Crystal record: SrCaSn2O6 (P4/mmm)

SrCaSn2O6 was derived from SrCaTi2O6 (P4/mmm; itself made from SrTiO3 by substitution) by replacing Ti by Sn.

We optimised the atoms and lattice with plane-wave PBE in VASP, keeping the symmetry. We then ran the hybrid HSE06 (our DFT code) on the result. For comparison we relaxed it with the machine-learned potential SevenNet-l3i5 and r2SCAN (our DFT code).

Computing times, on virtual CPUs of a shared Intel Xeon (Granite Rapids) server
Method | k-points | One run
PBE (VASP) | 6×6×9 | not given
r2SCAN (our DFT code) | 6×6×9 | 44 s on 1 CPU
HSE06 (our DFT code) | 4×4×5 | 3.5 min on 1 CPU
SevenNet-l3i5 | n/a | under 1 s on 1 CPU
One run is the wall time to compute the 10-atom cell from scratch, at fixed geometry with those k-points, plus any analysis of its bands, orbitals and charges, which differs between methods.

A machine-learned potential finds that this structure, once disturbed, distorts and gains at least 106 meV per atom.

Tetragonal, P4/mmm (No. 123), with a = 5.784 Å, c = 4.088 Å
O 4k (0.247, 0.247, 1/2), 2f (0, 1/2, 0)
Ca 1a (0, 0, 0)
Sn 2e (0, 1/2, 1/2)
Sr 1c (1/2, 1/2, 0)

Sn has 6 O at 2.04 Å.

Property | PBE | HSE06 | SevenNet-l3i5 | r2SCAN
Band gap (eV) | 1.15 | 2.82 | n/a | 2.40
Formation energy (eV/atom) | −2.122 | n/a | −2.117 | −2.388
Volume per atom (Å³) | 13.67 | n/a | 13.67 | 13.17
Harmonic-mean electron mass (m_e) | 0.188 | n/a | n/a | 0.236
Highest TO phonon at Γ (cm⁻¹) | n/a | n/a | 763 | n/a

In PBE the gap is indirect; the valence edge is mainly O p; the conduction edge is mainly Sn s and O s.

At 0 K, PBE in our DFT code finds it unstable, with imaginary vibration at the zone centre (down to 203i cm⁻¹).